Orthorhombic VWCN from first principles

VWCN was modelled from NbWCN (Pmm2; itself made from WN by substitution) by replacing Nb by V.

PBE: plane-wave DFT (VASP), gave the structure
SevenNet-0: machine-learned potential, relaxed for itself

Computing times, on virtual CPUs of a shared server
Method | k-points | One run
PBE (VASP) | 13×12×7 | 57 s on 1 CPU
TPSS (VASP) | 13×12×7 | 2.3 min on 1 CPU
SevenNet-0 | n/a | under 1 s on 1 CPU
One run is the wall time to compute the 4-atom cell from scratch, at fixed geometry with those k-points, plus any analysis of its bands, orbitals and charges, which differs between methods.

The density of states is a broadened average over interpolated bands, and can be 20% or more from the value at the Fermi level itself. The formation energy's elemental references include diamond-cubic C.

The crystal is orthorhombic (Pmm2). Its primitive cell in JSON:
{"lattice_angstrom": [[0.0, -2.7717, 0.0], [2.8535, 0.0, 0.0], [0.0, 0.0, 4.9008]], "species": ["C", "N", "V", "W"], "fractional": [[0.0, 0.5, 0.3375], [0.0, 0.0, 0.8286], [0.5, 0.0, 0.4973], [0.5, 0.5, 0.0032]]}

Formation energy (eV/atom): PBE gives −0.516, SevenNet-0 gives −0.403
Volume per atom (Å³): PBE gives 9.69, SevenNet-0 gives 9.77
Density of states at E_F (states/eV per atom): PBE gives 0.13

It has no band gap in PBE, and the states at the Fermi level are mainly V d and W d.

At 0 K, SevenNet-0 finds it unstable, with imaginary vibration at the zone centre (down to 64i cm⁻¹).